Computed properties of Ti5Ir4Al (P4/mmm)

Ti5Ir4Al was modelled from Ti5Ru4Al (P4/mmm) by replacing Ru by Mo, then replacing Mo by Ir.

Structure relaxed by r2SCAN in the program VASP. Relaxed separately: the hybrid HSE06 (our DFT code), PBEsol (VASP) and the machine-learned potential PET-OMat-S.

Computing times, on virtual CPUs of a shared Intel Xeon server
Method | k-points | One run
r2SCAN (VASP) | 9×9×2 | not given
PBEsol (VASP) | 9×9×2 | not given
r2SCAN-L (VASP) | 9×9×2 | not given
r2SCAN+rVV10 (our DFT code) | 9×9×2 | 40 s on 1 CPU
HSE06 (our DFT code) | 9×9×2 | 85 s on 4 CPUs
PET-OMat-S | n/a | under 1 s on 1 CPU
One run is the wall time to compute the 10-atom cell from scratch, at fixed geometry with those k-points, plus any analysis of its bands, orbitals and charges, which differs between methods.

A machine-learned potential finds that this structure, once disturbed, distorts and gains at least 56 meV per atom. Optical values are for the mean permittivity over polarisations, from direct transitions, broadened by 0.1 eV or more, and lack excitons, local fields and phonons. They have a k-mesh of their own (14×14×4), which can leave them a few per cent off. Free electrons have Gaussian fillings of 0.2 eV here, and an assumed damping of 0.1 eV. In tests on known metals, the reflectance of orange or red light was typically 5 points off, but up to 30 in coloured ones such as copper and gold. In tests on known crystals, the index and extinction at 193 nm were typically 0.1 off, and at times 0.6. HSE06 tends to make a metal's bands too wide and its moments too large, so a GGA is often nearer to measurement. The density of states is a broadened average over interpolated bands, and can be 20% or more from the value at the Fermi level itself.

Tetragonal, P4/mmm (No. 123), with a = 3.236 Å, c = 14.477 Å
Al 1d (1/2, 1/2, 1/2)
Ti 1a (0, 0, 0), 2g (0, 0, 0.1985), 2g (0, 0, 0.3955)
Ir 2h (1/2, 1/2, 0.1002), 2h (1/2, 1/2, 0.3014)

At 0 K, PBEsol in our DFT code finds it unstable against strain.

Property | r2SCAN | HSE06 | PBEsol | PET-OMat-S
Formation energy (eV/atom) | −0.793 | −0.803 | −0.713 | −0.721
Volume per atom (Å³) | 15.16 | 14.97 | 14.85 | 15.36
Reflectance at 589 nm (%) | 44.8 | n/a | 48.5 | n/a
Refractive index at 589 nm | 3.63 | n/a | 3.86 | n/a
Extinction coefficient at 193 nm | 2.39 | n/a | 2.48 | n/a
Density of states at E_F (states/eV per atom) | 1.03 | 0.74 | 1.10 | n/a
Highest phonon at Γ (cm⁻¹) | n/a | n/a | n/a | 316

It has no band gap in r2SCAN, and the states at the Fermi level are mainly Ti d and Ir d. It has none in HSE06 either.